Relaxed structures: YTaO4

In YTaO4, one Y atom in 4 was replaced by La or Hf. All runs used one cell of 24 atoms, in which the atoms and the lattice relaxed.

La substituting for Y in YTaO4 (P2/c), 1 in 4, relaxed in PBEsol (VASP):
24
Lattice="4.8242 0 -5.0215 -5.1393 -5.4932 -0.3036 -5.1393 5.4932 -0.3036" pbc="T T T"
Y -1.854 1.278 -5.379
O -5.623 -0.423 -4.916
O -0.516 -0.497 -4.554
O -3.154 -2.362 -4.168
O -3.163 3.024 -4.238
O -0.348 2.394 -4.008
O -0.402 -3.107 -3.95
O -2.999 0.482 -3.57
O 2.1 0.494 -3.4
Ta -4.229 -3.794 -2.915
Ta -4.265 1.699 -2.893
Y -1.677 -1.285 -2.752
La -1.677 4.216 -2.752
O -5.454 0.494 -2.104
O -0.355 0.482 -1.934
O -2.952 -3.107 -1.555
O -5.33 -2.47 -1.57
O -5.339 3.132 -1.64
O -3.006 2.394 -1.496
O -8.01 -0.423 -1.195
O -2.838 -0.497 -0.95
Ta -4.089 -1.704 -0.242
Ta -4.089 3.795 -0.242
Y -1.5 1.278 -0.126

Hf substituting for Y in YTaO4 (P2/c), 1 in 4, relaxed in PBEsol (VASP):
24
Lattice="4.7402 0 -4.9387 -5.047 -5.3494 -0.2959 -5.047 5.3494 -0.2959" pbc="T T T"
Y 3.231 1.247 -5.006
O -5.607 -0.495 -4.698
O -0.441 -0.348 -4.406
O -3.046 -2.39 -4.132
O -3.033 3.083 -4.103
O -0.333 -3.002 -3.908
O -0.52 2.449 -3.749
O -2.974 0.387 -3.632
O 2.17 0.358 -3.185
Ta -4.147 1.609 -2.835
Y -1.646 -1.252 -2.705
Hf -1.646 4.109 -2.705
Ta 0.856 1.609 -2.575
O -5.461 0.358 -2.225
O -0.317 0.387 -1.778
O -2.771 2.449 -1.661
O -5.305 -2.267 -1.602
O -5.292 2.96 -1.573
O -2.959 -3.002 -1.501
O -7.778 -0.495 -1.303
O -2.85 -0.348 -1.003
Y -6.523 1.247 -0.403
Ta -4.016 -1.611 -0.235
Ta -4.016 3.655 -0.235
